Relaxed structures: InAlCTe

Films of InAlCTe with (11-20) faces were cut to different thicknesses. Each has the bulk's composition, and bare surfaces. Indices refer to the conventional cell of the ordered crystal (R3m). The in-plane lattice was held at the bulk's, and all atoms relaxed.

InAlCTe (R3m), relaxed in PBEsol (GPAW):
{"group": "R3m", "cell": {"a": 3.858, "c": 20.48}, "sites": [["Al", "3a", 0, 0, 0.4031], ["C", "3a", 0, 0, 0.4973], ["In", "3a", 0, 0, 0.849], ["Te", "3a", 0, 0, 0.0006]]}

The (11-20) surface of InAlCTe (R3m), 3.9 Å film, relaxed in PBEsol (GPAW):
8
Lattice="7.1806 -0.0015 0 -2.0715 6.353 0 0 0 14.9315" pbc="T T F"
Te -0.906 3.037 6.198
C 1.76 6.261 6.515
Al 5.498 0.654 7.019
In 1.554 4.339 7.31
In 2.59 1.163 7.622
Al 4.462 3.831 7.912
C 2.796 3.085 8.417
Te -1.942 6.213 8.734

The (11-20) surface of InAlCTe (R3m), 5.8 Å film, relaxed in PBEsol (GPAW):
12
Lattice="7.1806 -0.0015 0 -2.0715 6.353 0 0 0 16.8631" pbc="T T F"
Te 6.103 3.196 6.176
C 1.575 6.323 6.448
Al 5.369 0.73 6.62
In 1.775 4.267 6.895
In 2.924 0.824 8.432
C 2.805 3.064 8.432
Al 4.7 3.654 8.432
Te -1.996 6.297 8.432
In 1.775 4.267 9.968
Al 5.369 0.73 10.243
C 1.575 6.323 10.415
Te 6.103 3.196 10.687

The (11-20) surface of InAlCTe (R3m), 7.7 Å film, relaxed in PBEsol (GPAW):
16
Lattice="7.1806 -0.0015 0 -2.0715 6.353 0 0 0 18.7947" pbc="T T F"
Te 6.084 3.205 6.116
C 1.564 6.329 6.533
Al 5.349 0.757 6.628
In 1.694 4.295 7.064
Al 4.606 3.695 8.289
In 2.962 0.896 8.422
Te -2.02 6.306 8.376
C 2.752 3.099 8.477
C 1.716 6.275 10.318
Te -0.984 3.129 10.419
In 1.926 4.073 10.372
Al 5.642 0.518 10.506
In 2.73 1.118 11.731
Al 4.313 3.933 12.167
C 2.6 3.153 12.262
Te 7.119 0.029 12.678
